Relaxed structures: Mg2CdZnO4

The Mg and Zn atoms of Mg2CdZnO4 were arranged in different patterns on the sites that they share. All patterns used one cell of 16 atoms with 6 of these sites, and the atoms and the lattice relaxed.

Mg2CdZnO4 (P3m1), P3m1 order with 20% unlike pairs, relaxed in r2SCAN (VASP):
{"group": "P3m1", "cell": {"a": 3.326, "c": 10.779}, "sites": [["Cd", "1c", "2/3", "1/3", 0.0054], ["Mg", "1a", 0, 0, 0.7342], ["Mg", "1c", "2/3", "1/3", 0.4985], ["O", "1a", 0, 0, 0.4486], ["O", "1a", 0, 0, 0.9156], ["O", "1c", "2/3", "1/3", 0.2121], ["O", "1c", "2/3", "1/3", 0.6803], ["Zn", "1a", 0, 0, 0.2659]]}

Mg2CdZnO4 (P3m1), P3m1 order with 20% unlike pairs, relaxed in PBE (GPAW):
{"group": "P3m1", "cell": {"a": 3.366, "c": 10.868}, "sites": [["Cd", "1b", "1/3", "2/3", 0.9955], ["Mg", "1a", 0, 0, 0.2652], ["Mg", "1b", "1/3", "2/3", 0.5018], ["O", "1a", 0, 0, 0.0827], ["O", "1a", 0, 0, 0.5513], ["O", "1b", "1/3", "2/3", 0.3191], ["O", "1b", "1/3", "2/3", 0.7889], ["Zn", "1a", 0, 0, 0.7348]]}

Mg2CdZnO4 (P3m1), P3m1 order with 40% unlike pairs, relaxed in r2SCAN (VASP):
{"group": "P3m1", "cell": {"a": 3.321, "c": 10.805}, "sites": [["Cd", "1a", 0, 0, 0.0057], ["Mg", "1b", "1/3", "2/3", 0.2636], ["Mg", "1b", "1/3", "2/3", 0.7344], ["O", "1a", 0, 0, 0.2115], ["O", "1a", 0, 0, 0.6834], ["O", "1b", "1/3", "2/3", 0.4453], ["O", "1b", "1/3", "2/3", 0.9151], ["Zn", "1a", 0, 0, 0.5017]]}

Mg2CdZnO4 (P3m1), P3m1 order with 40% unlike pairs, relaxed in PBE (GPAW):
{"group": "P3m1", "cell": {"a": 3.361, "c": 10.892}, "sites": [["Cd", "1a", 0, 0, 0.9949], ["Mg", "1c", "2/3", "1/3", 0.2651], ["Mg", "1c", "2/3", "1/3", 0.7377], ["O", "1a", 0, 0, 0.3159], ["O", "1a", 0, 0, 0.7896], ["O", "1c", "2/3", "1/3", 0.0831], ["O", "1c", "2/3", "1/3", 0.5549], ["Zn", "1a", 0, 0, 0.4982]]}

Mg2CdZnO4 (P3m1), P3m1 order with 30% unlike pairs, relaxed in r2SCAN (VASP):
{"group": "P3m1", "cell": {"a": 3.32, "c": 21.626}, "sites": [["Cd", "1c", "2/3", "1/3", 0.0033], ["Cd", "1c", "2/3", "1/3", 0.5029], ["Mg", "1a", 0, 0, 0.1323], ["Mg", "1a", 0, 0, 0.3674], ["Mg", "1a", 0, 0, 0.6313], ["Mg", "1c", "2/3", "1/3", 0.7491], ["O", "1a", 0, 0, 0.2231], ["O", "1a", 0, 0, 0.4577], ["O", "1a", 0, 0, 0.722], ["O", "1a", 0, 0, 0.9584], ["O", "1c", "2/3", "1/3", 0.1063], ["O", "1c", "2/3", "1/3", 0.3421], ["O", "1c", "2/3", "1/3", 0.6057], ["O", "1c", "2/3", "1/3", 0.84], ["Zn", "1a", 0, 0, 0.868], ["Zn", "1c", "2/3", "1/3", 0.2512]]}

Mg2CdZnO4 (P3m1), P3m1 order with 30% unlike pairs, relaxed in PBE (GPAW):
{"group": "P3m1", "cell": {"a": 3.36, "c": 21.799}, "sites": [["Cd", "1c", "2/3", "1/3", 0.003], ["Cd", "1c", "2/3", "1/3", 0.5026], ["Mg", "1a", 0, 0, 0.1315], ["Mg", "1a", 0, 0, 0.3676], ["Mg", "1a", 0, 0, 0.6308], ["Mg", "1c", "2/3", "1/3", 0.749], ["O", "1a", 0, 0, 0.223], ["O", "1a", 0, 0, 0.4586], ["O", "1a", 0, 0, 0.7219], ["O", "1a", 0, 0, 0.9593], ["O", "1c", "2/3", "1/3", 0.1057], ["O", "1c", "2/3", "1/3", 0.3423], ["O", "1c", "2/3", "1/3", 0.6053], ["O", "1c", "2/3", "1/3", 0.8404], ["Zn", "1a", 0, 0, 0.8685], ["Zn", "1c", "2/3", "1/3", 0.2512]]}

Mg2CdZnO4 (P3m1), P3m1 order with 10% unlike pairs, relaxed in r2SCAN (VASP):
{"group": "P3m1", "cell": {"a": 3.318, "c": 21.647}, "sites": [["Cd", "1c", "2/3", "1/3", 0.0038], ["Cd", "1c", "2/3", "1/3", 0.5027], ["Mg", "1a", 0, 0, 0.1324], ["Mg", "1a", 0, 0, 0.3673], ["Mg", "1a", 0, 0, 0.6313], ["Mg", "1c", "2/3", "1/3", 0.2498], ["O", "1a", 0, 0, 0.2229], ["O", "1a", 0, 0, 0.4575], ["O", "1a", 0, 0, 0.7221], ["O", "1a", 0, 0, 0.9587], ["O", "1c", "2/3", "1/3", 0.1067], ["O", "1c", "2/3", "1/3", 0.3402], ["O", "1c", "2/3", "1/3", 0.6055], ["O", "1c", "2/3", "1/3", 0.8413], ["Zn", "1a", 0, 0, 0.8683], ["Zn", "1c", "2/3", "1/3", 0.7501]]}

Mg2CdZnO4 (P3m1), P3m1 order with 10% unlike pairs, relaxed in PBE (GPAW):
{"group": "P3m1", "cell": {"a": 3.358, "c": 21.822}, "sites": [["Cd", "1c", "2/3", "1/3", 0.0036], ["Cd", "1c", "2/3", "1/3", 0.5023], ["Mg", "1a", 0, 0, 0.1317], ["Mg", "1a", 0, 0, 0.3675], ["Mg", "1a", 0, 0, 0.6307], ["Mg", "1c", "2/3", "1/3", 0.2495], ["O", "1a", 0, 0, 0.2227], ["O", "1a", 0, 0, 0.4583], ["O", "1a", 0, 0, 0.7221], ["O", "1a", 0, 0, 0.9598], ["O", "1c", "2/3", "1/3", 0.1062], ["O", "1c", "2/3", "1/3", 0.3404], ["O", "1c", "2/3", "1/3", 0.6049], ["O", "1c", "2/3", "1/3", 0.8418], ["Zn", "1a", 0, 0, 0.869], ["Zn", "1c", "2/3", "1/3", 0.7502]]}
